Relaxed structures: W3MoTe8

A uniaxial stress strained W3MoTe8 along [100]. Positive strain is tensile. Indices refer to the conventional cell of the ordered crystal (Pm). The atoms and the rest of the lattice relaxed, so that the only stress is the imposed one.

W3MoTe8 (Pm), -1% uniaxial strain along [100], relaxed in PBE+D3(BJ) (VASP):
{"group": "Pm", "cell": {"a": 6.216, "b": 3.493, "c": 13.56, "beta": 90.23}, "sites": [["Mo", "1b", 0.3995, 0.5, 0.9993], ["Te", "1a", 0.2047, 0, 0.4009], ["Te", "1a", 0.299, 0, 0.8537], ["Te", "1a", 0.6479, 0, 0.1139], ["Te", "1a", 0.8577, 0, 0.6626], ["Te", "1b", 0.1448, 0.5, 0.1612], ["Te", "1b", 0.3545, 0.5, 0.6145], ["Te", "1b", 0.6982, 0.5, 0.3529], ["Te", "1b", 0.793, 0.5, 0.9007], ["W", "1a", 0.0418, 0, 0.0153], ["W", "1a", 0.6016, 0, 0.4996], ["W", "1b", 0.9574, 0.5, 0.516]]}

W3MoTe8 (Pm), -2% uniaxial strain along [100], relaxed in PBE+D3(BJ) (VASP):
{"group": "Pm", "cell": {"a": 6.154, "b": 3.499, "c": 13.669, "beta": 90.26}, "sites": [["Mo", "1b", 0.4279, 0.5, 0.001], ["Te", "1a", 0.1772, 0, 0.5991], ["Te", "1a", 0.3287, 0, 0.1457], ["Te", "1a", 0.6735, 0, 0.8861], ["Te", "1a", 0.8284, 0, 0.3382], ["Te", "1b", 0.1691, 0.5, 0.8392], ["Te", "1b", 0.3246, 0.5, 0.3857], ["Te", "1b", 0.6733, 0.5, 0.6466], ["Te", "1b", 0.8249, 0.5, 0.0989], ["W", "1a", 0.0706, 0, 0.9842], ["W", "1a", 0.5733, 0, 0.5008], ["W", "1b", 0.9284, 0.5, 0.484]]}

W3MoTe8 (Pm), -3% uniaxial strain along [100], relaxed in PBE+D3(BJ) (VASP):
{"group": "Pm", "cell": {"a": 6.091, "b": 3.506, "c": 13.735, "beta": 90.52}, "sites": [["Mo", "1b", 0.4278, 0.5, 0.0011], ["Te", "1a", 0.1776, 0, 0.5995], ["Te", "1a", 0.3306, 0, 0.1453], ["Te", "1a", 0.671, 0, 0.8857], ["Te", "1a", 0.8282, 0, 0.3386], ["Te", "1b", 0.1668, 0.5, 0.8395], ["Te", "1b", 0.3247, 0.5, 0.3853], ["Te", "1b", 0.674, 0.5, 0.6463], ["Te", "1b", 0.8268, 0.5, 0.0993], ["W", "1a", 0.0703, 0, 0.984], ["W", "1a", 0.5736, 0, 0.5009], ["W", "1b", 0.9287, 0.5, 0.4839]]}

W3MoTe8 (Pm), -3% uniaxial strain along [100], other dimensions held, relaxed in PBE+D3(BJ) (VASP):
{"group": "Pm", "cell": {"a": 6.091, "b": 3.487, "c": 13.477, "beta": 90.21}, "sites": [["Mo", "1b", 0.4261, 0.5, 0.999], ["Te", "1a", 0.1764, 0, 0.3992], ["Te", "1a", 0.3252, 0, 0.8518], ["Te", "1a", 0.6731, 0, 0.1156], ["Te", "1a", 0.8329, 0, 0.6643], ["Te", "1b", 0.1696, 0.5, 0.1632], ["Te", "1b", 0.329, 0.5, 0.616], ["Te", "1b", 0.6721, 0.5, 0.3509], ["Te", "1b", 0.8214, 0.5, 0.8994], ["W", "1a", 0.0689, 0, 0.0158], ["W", "1a", 0.5747, 0, 0.499], ["W", "1b", 0.9306, 0.5, 0.5162]]}
